Relaxed structures: Cu2SiS3

In Cu2SiS3, a fraction x of the Si atoms was replaced by Sn. Every composition used one cell of 12 atoms with 2 of these sites, and the atoms and the lattice relaxed.

Cu2SiS3 (Imm2), relaxed in HSE12:
{"group": "Imm2", "cell": {"a": 3.612, "b": 10.998, "c": 5.379}, "sites": [["Cu", "4d", 0, 0.3369, 0.9976], ["S", "2b", 0, 0.5, 0.716], ["S", "4d", 0, 0.1607, 0.7617], ["Si", "2a", 0, 0, 0.9654]]}

Cu4SnSiS6 (Cm), relaxed in r2SCAN:
{"group": "Cm", "cell": {"a": 6.494, "b": 11.225, "c": 6.495, "beta": 108.53}, "sites": [["Cu", "4b", 0.003, 0.3369, 0.997], ["Cu", "4b", 0.4984, 0.3277, 0.4995], ["S", "2a", 0.3478, 0.5, 0.6035], ["S", "2a", 0.3963, 0, 0.1557], ["S", "4b", 0.3663, 0.3193, 0.1324], ["S", "4b", 0.3743, 0.1578, 0.6261], ["Si", "2a", 0.4869, 0, 0.515], ["Sn", "2a", 0.4848, 0.5, 0.0159]]}

Cu4SnSiS6 (Cm), relaxed in PBEsol:
{"group": "Cm", "cell": {"a": 6.437, "b": 11.135, "c": 6.441, "beta": 108.03}, "sites": [["Cu", "4b", 0.0035, 0.3369, 0.996], ["Cu", "4b", 0.4988, 0.3284, 0.4996], ["S", "2a", 0.3497, 0.5, 0.6002], ["S", "2a", 0.3996, 0, 0.1541], ["S", "4b", 0.3647, 0.3172, 0.1345], ["S", "4b", 0.3721, 0.16, 0.6277], ["Si", "2a", 0.4871, 0, 0.5148], ["Sn", "2a", 0.4854, 0.5, 0.0153]]}

Cu4SnSiS6 (Cm), relaxed in HSE06:
{"group": "Cm", "cell": {"a": 6.563, "b": 11.301, "c": 6.564, "beta": 109.74}, "sites": [["Cu", "4b", 0.0006, 0.1724, 0.5003], ["Cu", "4b", 0.0016, 0.3376, 0.9963], ["S", "2a", 0.3459, 0.5, 0.6098], ["S", "2a", 0.3892, 0, 0.157], ["S", "4b", 0.3685, 0.3214, 0.13], ["S", "4b", 0.3777, 0.1561, 0.6233], ["Si", "2a", 0.4864, 0, 0.5157], ["Sn", "2a", 0.4818, 0.5, 0.0179]]}

Cu4SnSiS6 (Cm), relaxed in HSE12:
{"group": "Cm", "cell": {"a": 6.568, "b": 11.301, "c": 6.569, "beta": 110.01}, "sites": [["Cu", "4b", 0.0008, 0.1726, 0.5006], ["Cu", "4b", 0.0011, 0.3375, 0.9963], ["S", "2a", 0.3454, 0.5, 0.6111], ["S", "2a", 0.3879, 0, 0.1575], ["S", "4b", 0.369, 0.3222, 0.1293], ["S", "4b", 0.3784, 0.1556, 0.6227], ["Si", "2a", 0.4863, 0, 0.5157], ["Sn", "2a", 0.4818, 0.5, 0.0179]]}

Cu2SnS3 (Imm2), relaxed in r2SCAN:
{"group": "Imm2", "cell": {"a": 3.876, "b": 11.491, "c": 5.385}, "sites": [["Cu", "4d", 0, 0.3289, 0.0015], ["S", "2b", 0, 0.5, 0.769], ["S", "4d", 0, 0.1762, 0.728], ["Sn", "2a", 0, 0, 0.972]]}

Cu2SnS3 (started in Imm2), relaxed in PBEsol:
{"group": "Cm", "cell": {"a": 6.579, "b": 11.409, "c": 3.848, "beta": 125.79}, "sites": [["Cu", "4b", 0.4986, 0.1705, 0.9986], ["S", "2a", 0.2247, 0.5, 0.2247], ["S", "4b", 0.2749, 0.1783, 0.275], ["Sn", "2a", 0.0283, 0, 0.0282]]}

Cu2SnS3 (started in Imm2), relaxed in HSE06:
{"group": "Cm", "cell": {"a": 6.68, "b": 11.55, "c": 3.889, "beta": 125.59}, "sites": [["Cu", "4b", 0.497, 0.1708, 0.997], ["S", "2a", 0.243, 0.5, 0.2429], ["S", "4b", 0.2664, 0.1732, 0.2665], ["Sn", "2a", 0.0302, 0, 0.0301]]}
